Relaxed structures: ScAlO3

One point defect at a time was put into ScAlO3: O vacancy; Al vacancy; Sc vacancy. The perfect cell has 40 atoms. Its lattice was held, and the atoms relaxed.

A neutral O vacancy in ScAlO3 (R3c), 40-atom cell, relaxed in PBEsol:
39
Lattice="5.0639 -2.9237 4.3842 0 5.8473 4.3842 -5.0639 -2.9237 4.3842" pbc="T T T"
Al 0.013 -0.001 1.969
O 0.916 -1.203 3.231
O -1.497 -0.21 3.235
O 0.573 1.392 3.229
Al 0.005 2.924 4.145
Al -2.533 -1.468 4.169
Al 2.527 -1.46 4.152
Sc -0.013 -0.001 4.832
O 1.61 -2.662 5.419
O -3.447 -2.644 5.425
O -1.043 -1.667 5.433
O 4.028 -1.668 5.421
O -3.093 -0.061 5.438
O 1.955 -0.073 5.419
O -0.935 1.746 5.409
O 1.504 2.707 5.393
O -0.563 4.323 5.411
Al -2.546 1.488 6.327
Al 2.53 1.456 6.338
Al 0 -2.923 6.351
Sc 2.54 -1.468 6.999
Sc -2.522 -1.44 7.032
Sc -0.005 2.917 6.995
O 0.923 -4.124 7.616
O -1.496 -3.124 7.617
O 0.574 -1.535 7.607
O 3.464 0.271 7.598
O -4.009 1.251 7.602
O 1.049 1.263 7.601
O -1.957 2.848 7.609
O 3.105 2.862 7.601
Al -0.028 0.011 8.501
Sc 0.001 -2.928 9.198
Sc -2.524 1.456 9.195
Sc 2.536 1.465 9.186
O -0.939 -1.193 9.781
O 1.484 -0.195 9.789
O -0.574 1.399 9.801
Sc -0.004 0.002 11.371

A neutral Al vacancy in ScAlO3 (R3c), 40-atom cell, spin-polarized, relaxed in PBEsol:
{"group": "R3", "cell": {"a": 10.128, "c": 13.153}, "sites": [["Al", "3a", 0, 0, 0.6461], ["Al", "9b", 0.0009, 0.5007, 0.1503], ["Al", "9b", 0.0044, 0.5027, 0.6478], ["O", "9b", 0.0282, 0.3547, 0.0818], ["O", "9b", 0.03, 0.1749, 0.5787], ["O", "9b", 0.031, 0.6751, 0.5765], ["O", "9b", 0.0324, 0.8349, 0.0782], ["O", "9b", 0.1435, 0.6713, 0.0779], ["O", "9b", 0.1492, 0.4725, 0.5817], ["O", "9b", 0.1601, 0.1335, 0.7444], ["O", "9b", 0.1725, 0.0266, 0.2497], ["Sc", "3a", 0, 0, 0.344], ["Sc", "3a", 0, 0, 0.8631], ["Sc", "9b", 0.0046, 0.501, 0.3666], ["Sc", "9b", 0.0075, 0.5032, 0.8658]]}

A neutral Sc vacancy in ScAlO3 (R3c), 40-atom cell, spin-polarized, relaxed in PBEsol:
{"group": "R3", "cell": {"a": 10.128, "c": 13.153}, "sites": [["Al", "3a", 0, 0, 0.1622], ["Al", "3a", 0, 0, 0.6486], ["Al", "9b", 0.167, 0.3341, 0.4833], ["Al", "9b", 0.167, 0.34, 0.9817], ["O", "9b", 0.0307, 0.6731, 0.5799], ["O", "9b", 0.031, 0.3608, 0.0763], ["O", "9b", 0.034, 0.1753, 0.5786], ["O", "9b", 0.0343, 0.8621, 0.0768], ["O", "9b", 0.1246, 0.6775, 0.0793], ["O", "9b", 0.1441, 0.4688, 0.5793], ["O", "9b", 0.1575, 0.1358, 0.7461], ["O", "9b", 0.1697, 0.0278, 0.2352], ["Sc", "3a", 0, 0, 0.8679], ["Sc", "9b", 0.1667, 0.3362, 0.2009], ["Sc", "9b", 0.1668, 0.8302, 0.7012]]}
